Crystal record: Ti2Ru3AgAl2 (I-4m2)

Ti2Ru3AgAl2 was derived from Ti2Ru3RhAl2 (I-4m2; itself made from RuAl by substitution) by replacing Rh by Ag.

We optimised the atoms and lattice with plane-wave r2SCAN, keeping the symmetry. For comparison we relaxed it with the hybrid HSE06 and PBEsol.

Computing times, on virtual CPUs of a shared AMD EPYC server
Method | k-points | One run
r2SCAN | 9×9×9 | 1.7 min on 1 CPU
PBEsol | 9×9×9 | 70 s on 1 CPU
r2SCAN+SOC | 9×9×9 | 2 min on 2 CPUs
HSE06 | 7×7×7 | 2.2 min on 6 CPUs
PBEsol+DMFT (w2dynamics) | 10×10×10 | not given
One run is the wall time to compute the 8-atom cell from scratch, at fixed geometry with those k-points, plus any analysis of its bands, orbitals and charges, which differs between methods. DMFT's k-points and times are for primitive cells, which can have fewer atoms, and one run covers its bands and all the iterations of its loop.

The resistivity is only the part that phonons cause in a perfect, ordered crystal, by the Boltzmann equation with harmonic phonons and no thermal expansion. In tests, half of 74 compounds measured 1.1 to 2 times r2SCAN's value, or 1.2 to 2.1 times PBEsol's, in part from their defects. A quarter measured more, carbides often several times as much, and a few about a third less than was computed. The mean over directions is the inverse of the mean conductivity, and is near a polycrystal's value. HSE06 tends to make a metal's bands too wide and its moments too large, so a GGA is often nearer to measurement. The density of states is a broadened average over interpolated bands, and can be 20% or more from the value at the Fermi level itself.

Property | Method and value
Formation energy (eV/atom) | r2SCAN gives −0.642, HSE06 gives −0.746, PBEsol gives −0.580
Volume per atom (Å³) | r2SCAN gives 14.33, HSE06 gives 14.21, PBEsol gives 14.13
Resistivity from phonons at 300 K (mean over directions), in μΩ cm | r2SCAN gives 27.0, PBEsol gives 29.2
Bulk modulus (GPa) | PBEsol gives 202
Density of states at E_F (states/eV per atom) | r2SCAN gives 0.37, HSE06 gives 0.28, PBEsol gives 0.41
Shear modulus (GPa) | PBEsol gives 86

It has no band gap in r2SCAN, and the states at the Fermi level are mainly Ru d and Ti d. It has none in HSE06 either. Dynamical mean-field theory (PBEsol+DMFT in w2dynamics; U = 4.7 eV and J = 0.62 eV on Ru d; U = 3.7 eV and J = 0.57 eV on Ti d) describes the paramagnet at 600 K. Such results depend on U and J. The paramagnet is a Fermi liquid. It has a mass enhancement of 1.1 and no large unscreened d moment.

At 0 K, r2SCAN finds no imaginary vibration in a supercell of 216 atoms.

Tetragonal, I-4m2 (No. 119), with a = 4.319 Å, c = 12.297 Å
Al 4e (0, 0, 0.1193)
Ti 4e (0, 0, 0.3791)
Ru 4f (1/2, 0, 0.0003), 2d (1/2, 0, 1/4)
Ag 2c (0, 1/2, 1/4)